Relaxed structures: TiNbSi2

Films of TiNbSi2 with (100) faces were cut to different thicknesses. Each has the bulk's composition, and bare surfaces. Indices refer to the conventional cell of the ordered crystal (Immm). The in-plane lattice was held at the bulk's, and all atoms relaxed.

The (100) surface of TiNbSi2 (Immm), 3.6 Å film, relaxed in PBE (VASP):
8
Lattice="4.54 0 0 0 7.5362 0 0 0 14.7847" pbc="T T F"
Ti 2.04 3.768 6.425
Nb 2.04 0 6.52
Si 4.31 1.816 6.595
Si 4.31 5.72 6.595
Si 2.04 1.952 8.19
Si 2.04 5.584 8.19
Nb 4.31 3.768 8.265
Ti 4.31 0 8.359

The (100) surface of TiNbSi2 (Immm), 5.4 Å film, relaxed in PBE (VASP):
12
Lattice="4.54 0 0 0 7.5362 0 0 0 16.5694" pbc="T T F"
Si 4.31 1.838 6.449
Si 4.31 5.698 6.449
Nb 2.04 0 6.547
Ti 2.04 3.768 6.556
Ti 4.31 0 8.285
Si 2.04 1.886 8.285
Nb 4.31 3.768 8.285
Si 2.04 5.65 8.285
Nb 2.04 0 10.022
Ti 2.04 3.768 10.013
Si 4.31 1.838 10.12
Si 4.31 5.698 10.12

The (100) surface of TiNbSi2 (Immm), 7.1 Å film, relaxed in PBE (VASP):
16
Lattice="4.54 0 0 0 7.5362 0 0 0 18.3541" pbc="T T F"
Nb 2.04 0 6.513
Si 4.31 1.795 6.479
Ti 2.04 3.768 6.501
Si 4.31 5.741 6.479
Si 2.04 1.892 8.206
Si 2.04 5.644 8.206
Nb 4.31 3.768 8.299
Ti 4.31 0 8.374
Ti 2.04 3.768 9.98
Nb 2.04 0 10.055
Si 4.31 1.876 10.148
Si 4.31 5.661 10.148
Nb 4.31 3.768 11.841
Ti 4.31 0 11.853
Si 2.04 1.973 11.875
Si 2.04 5.563 11.875
